MgCuZn (I4mm)

MgCuZn was derived from MgRhZn (I4mm) by replacing Rh by Cu.

Structure relaxed by r2SCAN in our DFT code. Relaxed separately: PBEsol (our DFT code).

Computing times, on virtual CPUs of a shared AMD EPYC server
Method | k-points | One run
r2SCAN (our DFT code) | 11×11×11 | 36 s on 1 CPU
PBEsol (our DFT code) | 11×11×11 | 18 s on 1 CPU
SCAN+rVV10 (VASP) | 11×11×11 | not given
rSCAN (GPAW) | 11×11×11 | not given
HSE06 (our DFT code) | 9×9×9 | 63 s on 2 CPUs
HISS (our DFT code) | 9×9×9 | 57 s on 2 CPUs
One run is the wall time to compute the 3-atom cell from scratch, at fixed geometry with those k-points, plus any analysis of its bands, orbitals and charges, which differs between methods.

The plasma energy is the unscreened one, from the bands' slopes on the Fermi surface, which was sampled on a fine grid of its own, and not on the k-mesh. It is not the plasmon's energy, which is shifted by transitions between bands. Among metals that have been measured, Drude fits to optical data mostly come within 10% of such values for simple and noble metals. They are up to about 40% lower for transition metals and their compounds, and lower still for strongly correlated ones. The mean over directions is a root mean square. The product ρλ of resistivity and mean free path follows from the Fermi surface alone, which was sampled on a fine grid of its own, and not on the k-mesh. It assumes one mean free path λ for all electrons, and gives neither ρ nor λ by itself. The smaller it is, the less resistivity a thin film's or wire's surfaces add. As a guide to real films it is rough: among metals that have been measured, fits to resistivity against thickness match it for some, and are larger for most, at times tenfold. The mean over directions is a harmonic one.

The crystal is tetragonal (I4mm). Its primitive cell in extended XYZ format, in Å:
3
Lattice="0 -3.0701 0 -3.0701 0 0 1.535 -1.535 -4.7212" pbc="T T T"
Mg -1.535 -1.535 -4.7
Zn 0 -3.07 -2.876
Cu -1.535 -1.535 -1.633

At 0 K, PBEsol finds an imaginary vibration in a supercell of 192 atoms, which may only come from too few k-points, though PBEsol in the program VASP finds no imaginary vibration at the zone centre.

Formation energy (eV/atom): r2SCAN gives −0.095, PBEsol gives −0.088
Volume per atom (Å³): r2SCAN gives 14.83, PBEsol gives 14.69
Drude plasma energy (mean over directions), in eV: r2SCAN gives 8.07, PBEsol gives 7.94
Resistivity times mean free path, ρλ (mean over directions), in 10⁻¹⁶ Ω m²: r2SCAN gives 9.8, PBEsol gives 9.7

It has no band gap in r2SCAN. It has none in HSE06 or HISS either.